Monoclinic MoAl7 from first principles

MoAl7 was derived from TiAl7 (P2/m; itself made from Al by substitution) by replacing Ti by Mo.

Structure relaxed by r2SCAN in our DFT code. Relaxed separately: PBEsol (our DFT code).

Computing times, on virtual CPUs of a shared AMD EPYC server
Method | k-points | One run
r2SCAN (our DFT code) | 8×13×4 | 54 s on 1 CPU
PBEsol (our DFT code) | 8×13×4 | 31 s on 1 CPU
TPSS (VASP) | 8×13×4 | not given
HSE06 (our DFT code) | 7×11×3 | 74 s on 2 CPUs
One run is the wall time to compute the 8-atom cell from scratch, at fixed geometry with those k-points, plus any analysis of its bands, orbitals and charges, which differs between methods.

The resistivity is only the part that phonons cause in a perfect, ordered crystal, by the Boltzmann equation with harmonic phonons and no thermal expansion. In tests, half of 74 compounds measured 1.1 to 2 times r2SCAN's value, or 1.2 to 2.1 times PBEsol's, in part from their defects. A quarter measured more, carbides often several times as much, and a few about a third less than was computed. The mean over directions is the inverse of the mean conductivity, and is near a polycrystal's value.

The crystal is monoclinic (P2/m). Its primitive cell in fractional coordinates:
a, b, c = 4.834, 2.806, 9.314 Å; α, β, γ = 90°, 98.77°, 90°
Al 0.245 0 0.2497
Al 0.5 0 0
Al 0.755 0 0.7503
Al 0.7516 0.5 0.2577
Al 0 0.5 0
Al 0.2484 0.5 0.7423
Al 0.5 0.5 0.5
Mo 0 0 0.5

Formation energy (eV/atom): r2SCAN gives −0.069, PBEsol gives −0.061
Volume per atom (Å³): r2SCAN gives 15.61, PBEsol gives 15.67
Resistivity from phonons at 300 K (mean over directions), in μΩ cm: r2SCAN gives 24.5, PBEsol gives 25.0
Bulk modulus (GPa): PBEsol gives 108

It has no band gap in r2SCAN, and the states at the Fermi level are mainly Al p and Mo d. It has none in HSE06 either. The force field EAM disagrees on the bulk modulus, giving 68 GPa.

At 0 K, r2SCAN finds no imaginary vibration in a supercell of 240 atoms.